Relaxed structures: HfNbCN

One point defect at a time was put into HfNbCN: N vacancy; Hf-on-Nb antisite. The perfect cell has 28 atoms. Its lattice was held, and the atoms relaxed.

A neutral N vacancy in HfNbCN (R3m), 28-atom cell, relaxed in PBEsol:
{"group": "R3", "cell": {"a": 8.378, "c": 15.597}, "sites": [["C", "3a", 0, 0, 0.5371], ["C", "9b", 0.0476, 0.2384, 0.2031], ["C", "9b", 0.1428, 0.7134, 0.538], ["Hf", "3a", 0, 0, 0.7876], ["Hf", "9b", 0.047, 0.2379, 0.4528], ["Hf", "9b", 0.1368, 0.7139, 0.7884], ["N", "9b", 0.0493, 0.2389, 0.702], ["N", "9b", 0.1427, 0.7147, 0.0352], ["Nb", "3a", 0, 0, 0.2837], ["Nb", "9b", 0.0486, 0.2479, 0.9486], ["Nb", "9b", 0.1441, 0.7148, 0.2839]]}

A neutral Hf-on-Nb antisite in HfNbCN (R3m), 28-atom cell, relaxed in r2SCAN:
{"group": "R3", "cell": {"a": 8.43, "c": 15.72}, "sites": [["C", "3a", 0, 0, 0.4661], ["C", "9b", 0.0469, 0.8087, 0.1304], ["C", "9b", 0.1419, 0.4276, 0.4627], ["Hf", "3a", 0, 0, 0.2129], ["Hf", "3a", 0, 0, 0.7132], ["Hf", "9b", 0.0472, 0.8081, 0.8791], ["Hf", "9b", 0.1436, 0.4272, 0.2118], ["N", "3a", 0, 0, 0.9626], ["N", "9b", 0.0494, 0.8108, 0.6316], ["N", "9b", 0.1425, 0.4279, 0.9637], ["Nb", "9b", 0.045, 0.8151, 0.3844], ["Nb", "9b", 0.1466, 0.4359, 0.718]]}

A neutral Hf-on-Nb antisite in HfNbCN (R3m), 28-atom cell, relaxed in PBEsol:
{"group": "R3", "cell": {"a": 8.378, "c": 15.597}, "sites": [["C", "3a", 0, 0, 0.5351], ["C", "9b", 0.0479, 0.2397, 0.2041], ["C", "9b", 0.1424, 0.7137, 0.5367], ["Hf", "3a", 0, 0, 0.2867], ["Hf", "3a", 0, 0, 0.787], ["Hf", "9b", 0.0495, 0.2394, 0.4542], ["Hf", "9b", 0.1417, 0.7139, 0.7872], ["N", "3a", 0, 0, 0.0363], ["N", "9b", 0.0477, 0.2385, 0.7023], ["N", "9b", 0.1435, 0.7162, 0.0348], ["Nb", "9b", 0.0446, 0.2331, 0.9493], ["Nb", "9b", 0.1461, 0.7119, 0.283]]}
